Relaxed structures: Sr2AgCu3P4

In Sr2AgCu3P4, one Cu atom in 9 (5-fold site) was replaced by Mn, Ni or Au. All runs used one cell of 30 atoms, in which the atoms and the lattice relaxed.

Sr2AgCu3P4 (C222), relaxed in r2SCAN (our DFT code):
{"group": "C222", "cell": {"a": 5.958, "b": 5.984, "c": 9.894}, "sites": [["Ag", "2b", 0, 0.5, 0], ["Cu", "2a", 0, 0, 0], ["Cu", "4k", 0.25, 0.25, 0.3848], ["P", "2c", 0, 0.5, 0.5], ["P", "2d", 0, 0, 0.5], ["P", "4k", 0.25, 0.25, 0.1442], ["Sr", "4k", 0.25, 0.25, 0.7448]]}

Sr2AgCu3P4 (C222), relaxed in PBEsol (our DFT code):
{"group": "C222", "cell": {"a": 5.886, "b": 5.909, "c": 9.797}, "sites": [["Ag", "2b", 0, 0.5, 0], ["Cu", "2a", 0, 0, 0], ["Cu", "4k", 0.25, 0.25, 0.3828], ["P", "2c", 0, 0.5, 0.5], ["P", "2d", 0, 0, 0.5], ["P", "4k", 0.25, 0.25, 0.1431], ["Sr", "4k", 0.25, 0.25, 0.7446]]}

Sr2AgCu3P4 (C222), relaxed in BEEF-vdW (VASP):
{"group": "C222", "cell": {"a": 6.011, "b": 6.041, "c": 10.035}, "sites": [["Ag", "2b", 0, 0.5, 0], ["Cu", "2a", 0, 0, 0], ["Cu", "4k", 0.25, 0.25, 0.3837], ["P", "2c", 0, 0.5, 0.5], ["P", "2d", 0, 0, 0.5], ["P", "4k", 0.25, 0.25, 0.1453], ["Sr", "4k", 0.25, 0.25, 0.7445]]}

Sr2AgCu3P4 (C222), relaxed in r2SCAN+rVV10 (our DFT code):
{"group": "C222", "cell": {"a": 5.935, "b": 5.958, "c": 9.853}, "sites": [["Ag", "2b", 0, 0.5, 0], ["Cu", "2a", 0, 0, 0], ["Cu", "4k", 0.25, 0.25, 0.3843], ["P", "2c", 0, 0.5, 0.5], ["P", "2d", 0, 0, 0.5], ["P", "4k", 0.25, 0.25, 0.1442], ["Sr", "4k", 0.25, 0.25, 0.7448]]}

Sr2AgCu3P4 (C222), relaxed in HSE06 (our DFT code):
{"group": "C222", "cell": {"a": 5.901, "b": 5.937, "c": 10.122}, "sites": [["Ag", "2b", 0, 0.5, 0], ["Cu", "2a", 0, 0, 0], ["Cu", "4k", 0.25, 0.25, 0.3794], ["P", "2c", 0, 0.5, 0.5], ["P", "2d", 0, 0, 0.5], ["P", "4k", 0.25, 0.25, 0.1447], ["Sr", "4k", 0.25, 0.25, 0.746]]}

Mn substituting for Cu (5-fold site) in Sr2AgCu3P4 (C222), 1 in 9, relaxed in r2SCAN (our DFT code):
30
Lattice="-4.1982 4.2644 0 -4.2179 -8.5484 0 0 0 9.7938" pbc="T T T"
Ag -2.106 -2.139 0.033
Cu -4.199 -4.137 0.069
Cu -4.205 -0.007 0.075
Cu -4.211 4.124 0.069
P -6.314 -4.281 1.378
P -2.117 -4.284 1.421
P -2.094 0.007 1.421
Sr -4.215 -6.413 2.483
Sr -4.235 -2.144 2.582
Sr -4.175 2.131 2.582
Cu -6.314 -4.281 3.729
Cu -2.104 -4.259 3.773
Cu -2.107 -0.018 3.773
P -4.21 -8.419 4.909
P -6.205 -6.412 4.911
P -4.219 -4.407 4.909
P -6.423 -2.149 4.911
P -2.106 -2.139 4.906
P -4.205 -0.007 4.922
Mn -4.215 -6.413 5.918
Cu -4.213 -2.151 6.012
Cu -4.197 2.138 6.012
Sr -6.314 -4.281 7.306
Sr -6.274 0.03 7.302
Sr -2.135 -0.043 7.302
P -4.215 -6.413 8.149
P -4.237 -2.168 8.371
P -4.172 2.155 8.371
Ag -6.223 -6.446 9.757
Ag -6.405 -2.115 9.757

Mn substituting for Cu (5-fold site) in Sr2AgCu3P4 (C222), 1 in 9, relaxed in PBEsol (our DFT code):
30
Lattice="-4.1582 4.1947 0 -4.1668 -8.3981 0 0 0 9.7013" pbc="T T T"
Cu -4.153 -4.15 0.029
Ag -2.082 -2.1 0.026
Cu -4.161 -0.003 0.048
Cu -4.169 4.145 0.029
P -6.244 -4.202 1.362
P -2.087 -4.206 1.399
P -2.077 0.006 1.399
Sr -4.165 -6.299 2.48
Sr -4.186 -2.113 2.552
Sr -4.136 2.107 2.552
Cu -6.244 -4.202 3.683
Cu -6.232 0.01 3.718
Cu -2.09 -0.016 3.718
P -4.161 -8.284 4.869
P -6.141 -6.297 4.869
P -4.17 -4.314 4.869
P -6.348 -2.107 4.869
P -2.082 -2.1 4.865
P -4.161 -0.003 4.875
Mn -4.165 -6.299 5.888
Cu -4.172 -2.116 5.967
Cu -4.15 2.111 5.967
Sr -6.244 -4.202 7.233
Sr -6.21 0.029 7.23
Sr -2.112 -0.034 7.23
P -4.165 -6.299 8.122
P -4.189 -2.129 8.305
P -4.133 2.123 8.305
Ag -6.172 -6.322 9.681
Ag -6.317 -2.082 9.681

Mn substituting for Cu (5-fold site) in Sr2AgCu3P4 (C222), 1 in 9, relaxed in BEEF-vdW (VASP):
30
Lattice="-4.2376 4.3106 0 -4.2524 -8.6359 0 0 0 9.9295" pbc="T T T"
Ag -2.124 -2.16 0.033
Cu -4.241 -4.17 0.079
Cu -4.243 -0.005 0.079
Cu -4.244 4.16 0.079
P -6.369 -4.323 1.404
P -2.138 -4.329 1.453
P -2.11 0.009 1.453
Sr -4.25 -6.478 2.529
Sr -4.272 -2.159 2.626
Sr -4.214 2.15 2.626
Cu -6.369 -4.323 3.764
Cu -2.122 -4.301 3.821
Cu -2.125 -0.019 3.821
P -4.238 -8.497 4.979
P -6.254 -6.471 4.98
P -4.262 -4.459 4.979
P -6.483 -2.175 4.98
P -2.124 -2.16 4.976
P -4.243 -0.005 4.994
Mn -4.25 -6.478 5.994
Cu -4.254 -2.175 6.101
Cu -4.231 2.166 6.101
Sr -6.369 -4.323 7.403
Sr -6.332 0.034 7.395
Sr -2.153 -0.044 7.395
P -4.25 -6.478 8.231
P -4.276 -2.19 8.477
P -4.21 2.18 8.477
Ag -6.272 -6.514 9.892
Ag -6.466 -2.132 9.892

Mn substituting for Cu (5-fold site) in Sr2AgCu3P4 (C222), 1 in 9, relaxed in r2SCAN+rVV10 (our DFT code):
30
Lattice="-4.1866 4.2398 0 -4.201 -8.4939 0 0 0 9.7549" pbc="T T T"
Ag -2.098 -2.125 0.031
Cu -4.183 -4.146 0.051
Cu -4.191 -0.005 0.064
Cu -4.199 4.137 0.051
P -6.292 -4.252 1.375
P -2.107 -4.256 1.416
P -2.089 0.007 1.416
Sr -4.199 -6.372 2.478
Sr -4.219 -2.133 2.565
Sr -4.164 2.123 2.565
Cu -6.292 -4.252 3.714
Cu -2.094 -4.233 3.754
Cu -2.102 -0.016 3.754
P -4.195 -8.373 4.892
P -6.186 -6.371 4.893
P -4.203 -4.37 4.892
P -6.398 -2.133 4.893
P -2.098 -2.125 4.888
P -4.191 -0.005 4.902
Mn -4.199 -6.372 5.902
Cu -4.2 -2.138 5.991
Cu -4.183 2.128 5.991
Sr -6.292 -4.252 7.278
Sr -6.254 0.031 7.274
Sr -2.129 -0.041 7.274
P -4.199 -6.372 8.134
P -4.222 -2.154 8.341
P -4.161 2.144 8.341
Ag -6.206 -6.401 9.725
Ag -6.378 -2.103 9.725

Mn substituting for Cu (5-fold site) in Sr2AgCu3P4 (C222), 1 in 9, relaxed in HSE06 (our DFT code):
30
Lattice="-4.1787 4.2399 0 -4.2172 -8.5179 0 0 0 9.9262" pbc="T T T"
Ag -2.102 -2.133 0.036
Cu -4.197 -4.132 0.067
Cu -4.192 -0.013 0.074
Cu -4.186 4.107 0.067
P -6.3 -4.272 1.402
P -2.121 -4.272 1.442
P -2.084 0.007 1.442
Sr -4.211 -6.392 2.506
Sr -4.221 -2.138 2.613
Sr -4.162 2.113 2.613
Cu -6.3 -4.272 3.755
Cu -2.109 -4.25 3.791
Cu -2.095 -0.015 3.791
P -4.215 -8.353 4.977
P -6.161 -6.399 4.981
P -4.206 -4.43 4.977
P -6.44 -2.145 4.981
P -2.102 -2.133 4.975
P -4.192 -0.013 4.989
Mn -4.211 -6.392 6.032
Cu -4.198 -2.143 6.118
Cu -4.185 2.118 6.118
Sr -6.3 -4.272 7.417
Sr -6.249 0.024 7.416
Sr -2.134 -0.05 7.416
P -4.211 -6.392 8.241
P -4.23 -2.172 8.476
P -4.153 2.147 8.476
Ag -6.221 -6.426 9.889
Ag -6.379 -2.117 9.889

Ni substituting for Cu (5-fold site) in Sr2AgCu3P4 (C222), 1 in 9, relaxed in r2SCAN (our DFT code):
30
Lattice="-4.2011 4.2134 0 -4.2469 -8.4727 0 0 0 9.8263" pbc="T T T"
Ag -2.116 -2.122 0.015
Cu -4.216 -0.015 0.037
P -6.34 -4.252 1.404
P -6.32 -0.027 1.419
P -2.113 -0.004 1.419
Sr -4.239 -6.358 2.511
Sr -4.236 -2.141 2.548
Sr -4.197 2.11 2.548
Cu -6.34 -4.252 3.773
Cu -2.124 -4.238 3.796
Cu -2.108 -0.006 3.796
P -4.252 -8.383 4.934
P -6.261 -6.371 4.934
P -4.226 -4.333 4.934
P -6.419 -2.132 4.934
P -2.116 -2.122 4.919
P -4.216 -0.015 4.924
Ni -4.239 -6.358 5.952
Cu -4.238 -2.147 6.037
Cu -4.195 2.117 6.037
Sr -6.34 -4.252 7.307
Sr -6.315 -0.016 7.315
Sr -2.117 -0.015 7.315
P -4.239 -6.358 8.333
P -4.23 -2.143 8.41
P -4.202 2.112 8.41
Ag -6.319 -6.373 9.811
Cu -4.23 -4.233 9.818
Ag -6.36 -2.131 9.811
Cu -4.203 4.203 9.818

Ni substituting for Cu (5-fold site) in Sr2AgCu3P4 (C222), 1 in 9, relaxed in PBEsol (our DFT code):
30
Lattice="-4.153 4.1628 0 -4.1916 -8.3641 0 0 0 9.7282" pbc="T T T"
Ag -2.089 -2.094 0.012
Cu -4.166 -0.013 0.022
P -6.262 -4.195 1.38
P -6.247 -0.023 1.394
P -2.085 -0.003 1.394
Sr -4.185 -6.276 2.498
Sr -4.184 -2.111 2.52
Sr -4.148 2.085 2.52
Cu -6.262 -4.195 3.722
Cu -2.096 -4.183 3.737
Cu -2.083 -0.006 3.737
P -4.196 -8.288 4.887
P -6.194 -6.287 4.887
P -4.175 -4.264 4.887
P -6.33 -2.103 4.887
P -2.089 -2.094 4.87
P -4.166 -0.013 4.874
Ni -4.185 -6.276 5.921
Cu -4.188 -2.118 5.993
Cu -4.144 2.093 5.993
Sr -6.262 -4.195 7.234
Sr -6.242 -0.012 7.239
Sr -2.09 -0.013 7.239
P -4.185 -6.276 8.258
P -4.18 -2.111 8.337
P -4.152 2.085 8.337
Ag -6.24 -6.288 9.716
Cu -4.177 -4.188 9.721
Ag -6.284 -2.102 9.716
Cu -0.002 0 9.721

Ni substituting for Cu (5-fold site) in Sr2AgCu3P4 (C222), 1 in 9, relaxed in BEEF-vdW (VASP):
30
Lattice="-4.2408 4.255 0 -4.2867 -8.5559 0 0 0 9.9582" pbc="T T T"
Ag -2.136 -2.143 0.013
Cu -4.256 -0.015 0.035
P -6.399 -4.293 1.436
P -6.382 -0.027 1.45
P -2.13 -0.003 1.45
Sr -4.279 -6.421 2.555
Sr -4.274 -2.158 2.582
Sr -4.239 2.127 2.582
Cu -6.399 -4.293 3.819
Cu -2.144 -4.279 3.839
Cu -2.128 -0.007 3.839
P -4.291 -8.464 5.004
P -6.317 -6.433 5.003
P -4.267 -4.378 5.004
P -6.482 -2.154 5.003
P -2.136 -2.143 4.985
P -4.256 -0.015 4.99
Ni -4.279 -6.421 6.045
Cu -4.28 -2.168 6.125
Cu -4.232 2.138 6.125
Sr -6.399 -4.293 7.4
Sr -6.377 -0.016 7.405
Sr -2.135 -0.014 7.405
P -4.279 -6.421 8.426
P -4.271 -2.163 8.512
P -4.241 2.132 8.512
Ag -6.376 -6.435 9.942
Ag -6.423 -2.151 9.942
Cu -4.275 -4.271 9.952
Cu -4.237 4.24 9.952

Ni substituting for Cu (5-fold site) in Sr2AgCu3P4 (C222), 1 in 9, relaxed in r2SCAN+rVV10 (our DFT code):
30
Lattice="-4.1853 4.197 0 -4.2269 -8.4355 0 0 0 9.7851" pbc="T T T"
Ag -2.107 -2.112 0.014
Cu -4.199 -0.014 0.032
P -6.313 -4.232 1.398
P -6.294 -0.024 1.413
P -2.104 -0.004 1.413
Sr -4.22 -6.33 2.501
Sr -4.218 -2.13 2.536
Sr -4.181 2.103 2.536
Cu -6.313 -4.232 3.753
Cu -6.299 -0.022 3.774
Cu -2.099 -0.005 3.774
P -4.232 -8.35 4.914
P -6.236 -6.342 4.914
P -4.208 -4.31 4.914
P -6.389 -2.122 4.914
P -2.107 -2.112 4.899
P -4.199 -0.014 4.904
Ni -4.22 -6.33 5.935
Cu -4.221 -2.138 6.015
Cu -4.177 2.11 6.015
Sr -6.313 -4.232 7.278
Sr -6.29 -0.013 7.285
Sr -2.109 -0.015 7.285
P -4.22 -6.33 8.298
P -4.213 -2.131 8.375
P -4.185 2.104 8.375
Ag -6.291 -6.343 9.771
Cu -4.211 -4.218 9.777
Ag -6.334 -2.12 9.771
Cu -4.187 4.191 9.777

Ni substituting for Cu (5-fold site) in Sr2AgCu3P4 (C222), 1 in 9, relaxed in HSE06 (our DFT code):
30
Lattice="-4.1818 4.1913 0 -4.2259 -8.4266 0 0 0 9.9796" pbc="T T T"
Ag -2.106 -2.11 0.016
Cu -4.197 -0.015 0.034
P -6.309 -4.228 1.427
P -6.288 -0.023 1.443
P -2.105 -0.006 1.443
Sr -4.219 -6.324 2.532
Sr -4.216 -2.13 2.58
Sr -4.177 2.101 2.58
Cu -6.309 -4.228 3.788
Cu -6.293 -0.021 3.817
Cu -2.1 -0.008 3.817
P -4.238 -8.307 5.016
P -6.2 -6.344 5.017
P -4.199 -4.341 5.016
P -6.419 -2.112 5.017
P -2.106 -2.11 5.003
P -4.197 -0.015 5.007
Ni -4.219 -6.324 6.066
Cu -4.225 -2.143 6.159
Cu -4.168 2.113 6.159
Sr -6.309 -4.228 7.434
Sr -6.287 -0.016 7.444
Sr -2.106 -0.014 7.444
P -4.219 -6.324 8.468
P -4.209 -2.129 8.539
P -4.185 2.1 8.539
Ag -6.294 -6.34 9.965
Cu -4.208 -4.215 9.969
Ag -6.325 -2.116 9.965
Cu -0.003 -0.006 9.969

Au substituting for Cu (5-fold site) in Sr2AgCu3P4 (C222), 1 in 9, relaxed in r2SCAN (our DFT code):
30
Lattice="-4.2425 4.2345 0 -4.2702 -8.4968 0 0 0 9.9487" pbc="T T T"
Cu -4.254 -4.257 0.023
Ag -6.335 -2.137 0.023
Cu -0.007 0.004 0.023
Ag -2.169 2.119 0.023
P -6.387 -4.258 1.443
P -2.137 -4.241 1.431
P -2.124 -0.012 1.431
Sr -4.237 -2.115 2.493
Sr -4.266 2.097 2.493
Sr -4.266 -6.375 2.573
Cu -6.387 -4.258 3.822
Cu -6.366 -0.002 3.813
Cu -2.137 -0.016 3.813
P -4.255 -4.128 4.922
P -6.259 -2.13 4.924
P -2.244 2.111 4.924
P -4.248 4.11 4.922
P -2.13 -2.126 4.972
P -4.252 -0.009 4.968
Cu -4.239 -2.113 6.136
Cu -4.265 2.094 6.136
Au -4.266 -6.375 6.182
Sr -6.387 -4.258 7.429
Sr -6.371 -0.009 7.416
Sr -2.133 -0.01 7.416
P -4.255 -2.13 8.509
P -4.248 2.111 8.509
P -4.266 -6.375 8.661
Ag -2.13 -2.126 9.929
Cu -4.252 -0.009 9.923

Au substituting for Cu (5-fold site) in Sr2AgCu3P4 (C222), 1 in 9, relaxed in PBEsol (our DFT code):
30
Lattice="-4.1928 4.186 0 -4.2143 -8.3935 0 0 0 9.8504" pbc="T T T"
Cu -4.202 -4.194 0.02
Ag -6.263 -2.107 0.023
Cu -0.005 -0.006 0.02
Ag -2.137 2.093 0.023
P -6.307 -4.204 1.416
P -2.106 -4.19 1.405
P -2.101 -0.011 1.405
Sr -4.211 -6.297 2.545
Sr -4.186 -2.09 2.473
Sr -4.214 2.076 2.473
Cu -6.307 -4.204 3.763
Cu -6.287 0.001 3.756
Cu -2.113 -0.016 3.756
P -4.197 -4.082 4.872
P -6.186 -2.098 4.874
P -2.104 -2.1 4.923
P -4.2 -0.007 4.92
P -2.214 2.083 4.874
P -4.203 4.068 4.872
Au -4.211 -6.297 6.122
Cu -4.186 -2.087 6.098
Cu -4.214 2.072 6.098
Sr -6.29 -0.004 7.345
Sr -2.11 -0.01 7.345
Sr -6.307 -4.204 7.356
P -4.202 -2.104 8.44
P -4.198 2.09 8.44
P -4.211 -6.297 8.58
Ag -2.104 -2.1 9.834
Cu -4.2 -0.007 9.835

Au substituting for Cu (5-fold site) in Sr2AgCu3P4 (C222), 1 in 9, relaxed in BEEF-vdW (VASP):
30
Lattice="-4.2776 4.2687 0 -4.3163 -8.5763 0 0 0 10.1054" pbc="T T T"
Cu -4.291 -4.302 0.024
Ag -6.396 -2.161 0.024
Cu -0.012 0.007 0.024
Ag -2.185 2.135 0.024
P -6.449 -4.301 1.476
P -2.16 -4.281 1.467
P -2.144 -0.014 1.467
Sr -4.278 -2.139 2.532
Sr -4.303 2.113 2.532
Sr -4.31 -6.435 2.613
Cu -6.449 -4.301 3.867
Cu -6.422 -0.007 3.861
Cu -2.159 -0.019 3.861
P -4.301 -4.159 4.995
P -6.307 -2.158 4.997
P -4.291 -0.013 5.048
P -2.274 2.132 4.997
P -4.28 4.134 4.995
P -2.152 -2.147 5.051
Au -4.31 -6.435 6.287
Cu -4.276 -2.135 6.252
Cu -4.305 2.109 6.252
Sr -6.449 -4.301 7.548
Sr -6.425 -0.012 7.531
Sr -2.156 -0.013 7.531
P -4.296 -2.153 8.634
P -4.285 2.127 8.634
P -4.31 -6.435 8.786
Ag -2.152 -2.147 10.087
Cu -4.291 -0.013 10.079

Au substituting for Cu (5-fold site) in Sr2AgCu3P4 (C222), 1 in 9, relaxed in r2SCAN+rVV10 (our DFT code):
30
Lattice="-4.2264 4.2185 0 -4.249 -8.4597 0 0 0 9.9066" pbc="T T T"
Cu -4.236 -4.234 0.021
Ag -6.308 -2.127 0.023
Cu -0.005 0 0.021
Ag -2.16 2.112 0.023
P -6.358 -4.237 1.437
P -2.126 -4.223 1.424
P -2.115 -0.01 1.424
Sr -4.219 -2.105 2.483
Sr -4.249 2.09 2.483
Sr -4.245 -6.347 2.561
Cu -6.358 -4.237 3.803
Cu -6.34 0 3.792
Cu -2.128 -0.015 3.792
P -4.234 -4.111 4.901
P -6.233 -2.117 4.903
P -4.234 -0.008 4.947
P -2.235 2.102 4.903
P -4.234 4.096 4.901
P -2.121 -2.117 4.951
Cu -4.22 -2.103 6.115
Cu -4.248 2.087 6.115
Au -4.245 -6.347 6.157
Sr -6.358 -4.237 7.397
Sr -6.344 -0.007 7.386
Sr -2.124 -0.008 7.386
P -4.236 -2.12 8.473
P -4.232 2.105 8.473
P -4.245 -6.347 8.625
Ag -2.121 -2.117 9.887
Cu -4.234 -0.008 9.884

Au substituting for Cu (5-fold site) in Sr2AgCu3P4 (C222), 1 in 9, relaxed in HSE06 (our DFT code):
30
Lattice="-4.1868 4.1807 0 -4.236 -8.4108 0 0 0 10.2206" pbc="T T T"
Cu -4.234 -8.405 0.022
Cu -4.222 -4.219 0.022
Ag -6.294 -2.124 0.022
Ag -2.112 2.092 0.022
P -6.321 -4.222 1.481
P -2.124 -4.202 1.479
P -2.095 -0.012 1.479
Sr -4.2 -2.103 2.528
Sr -4.206 2.07 2.528
Sr -4.228 -6.312 2.646
Cu -6.321 -4.222 3.847
Cu -6.286 -0.003 3.852
Cu -2.12 -0.03 3.852
P -4.239 -4.025 5.056
P -6.125 -2.141 5.057
P -2.11 -2.107 5.113
P -4.203 -0.016 5.109
P -2.281 2.108 5.057
P -4.167 3.992 5.056
Au -4.228 -6.312 6.362
Cu -4.18 -2.082 6.4
Cu -4.226 2.049 6.4
Sr -2.118 -4.203 7.645
Sr -2.102 -0.01 7.645
Sr -6.321 -4.222 7.661
P -4.228 -6.312 8.837
P -4.212 -2.11 8.753
P -4.195 2.077 8.753
Ag -2.11 -2.107 10.207
Cu -4.203 -0.016 10.195
